Orthorhombic HfTiTe10 from first principles

This crystal was built from HfZrTe10 (Amm2; itself made from ZrTe5 by substitution) by replacing Zr by Ti.

VASP relaxed the cell in PBE+D3(BJ), with PBE PAW potentials (Ti_sv, Te, Hf_pv), a 450 eV cutoff, Gaussian smearing of 0.1 eV.

Computing times, on virtual CPUs of a shared server
Method | k-points | One run
PBE+D3(BJ) (VASP) | 8×8×2 | 4.1 min on 6 CPUs
One run is the wall time to compute the 12-atom cell from scratch, at fixed geometry with those k-points, plus any analysis of its bands, orbitals and charges, which differs between methods.

The density of states is a broadened average over interpolated bands, and can be 20% or more from the value at the Fermi level itself.

Property | PBE+D3(BJ)
Formation energy (eV/atom) | −0.371
Volume per atom (Å³) | 31.11
Density of states within 0.4 eV of E_F (states/eV per atom) | 0.22

It has no band gap in PBE+D3(BJ), and the states at the Fermi level are mainly Te p.

{"space_group": "Amm2 (No. 38)", "abc_angstrom": [13.576, 3.895, 14.121], "angles": [90, 90, 90], "sites": [["Ti", "2b", 0.5, 0, 0.6871], ["Te", "2b", 0.5, 0, 0.3392], ["Te", "2a", 0, 0, 0.6555], ["Te", "4c", 0.3989, 0, 0.075], ["Te", "4c", 0.1033, 0, 0.9301], ["Te", "4c", 0.3193, 0, 0.7927], ["Te", "4c", 0.1861, 0, 0.205], ["Hf", "2a", 0, 0, 0.3127]]}